Relaxed structures: TiV2Ta3Ge3

Shear strain was applied to TiV2Ta3Ge3 between [001] and [100]. The strain is the decrease of the right angle between them, in hundredths of a radian. Indices refer to the conventional cell of the ordered crystal (Amm2). On the hexagonal axes of the simpler crystal in which V and Ti aren't told apart, [001] is of the type <11-20> and [100] is of the type <0001>. Only the atoms relaxed in the strained cells.

TiV2Ta3Ge3 (Amm2), spin-polarized, relaxed in PBEsol (VASP):
{"group": "Amm2", "cell": {"a": 3.457, "b": 11.701, "c": 6.825}, "sites": [["Ge", "2b", 0.5, 0, 0.0077], ["Ge", "4d", 0, 0.1676, 0.4977], ["Ta", "2b", 0.5, 0, 0.4061], ["Ta", "4e", 0.5, 0.2059, 0.7914], ["Ti", "2a", 0, 0, 0.7465], ["V", "4d", 0, 0.1288, 0.1307]]}

TiV2Ta3Ge3 (Amm2), +2.25% shear strain between [001] and [100], spin-polarized, relaxed in PBEsol (VASP):
{"group": "Cm", "cell": {"a": 6.825, "b": 11.701, "c": 3.457, "beta": 91.29}, "sites": [["Ge", "2a", 0.492, 0.5, 0.4994], ["Ge", "4b", 0.0024, 0.3324, 0.0001], ["Ta", "2a", 0.0939, 0.5, 0.504], ["Ta", "4b", 0.2086, 0.2058, 0.4988], ["Ti", "2a", 0.2533, 0, 0.0061], ["V", "4b", 0.3694, 0.3711, 0.9964]]}

TiV2Ta3Ge3 (Amm2), +4.5% shear strain between [001] and [100], spin-polarized, relaxed in PBEsol (VASP):
{"group": "Cm", "cell": {"a": 6.827, "b": 11.701, "c": 3.458, "beta": 92.58}, "sites": [["Ge", "2a", 0.0086, 0, 0.5014], ["Ge", "4b", 0.4973, 0.1674, 0.9996], ["Ta", "2a", 0.4059, 0, 0.4921], ["Ta", "4b", 0.2915, 0.2945, 0.5024], ["Ti", "2a", 0.2471, 0.5, 0.9879], ["V", "4b", 0.1305, 0.1291, 0.0072]]}

TiV2Ta3Ge3 (Amm2), +6.75% shear strain between [001] and [100], spin-polarized, relaxed in PBEsol (VASP):
{"group": "Cm", "cell": {"a": 6.829, "b": 11.701, "c": 3.459, "beta": 93.87}, "sites": [["Ge", "2a", 0.0099, 0, 0.5022], ["Ge", "4b", 0.4968, 0.1669, 0.9993], ["Ta", "2a", 0.4055, 0, 0.488], ["Ta", "4b", 0.2914, 0.2949, 0.5037], ["Ti", "2a", 0.248, 0.5, 0.9819], ["V", "4b", 0.1302, 0.1295, 0.0108]]}
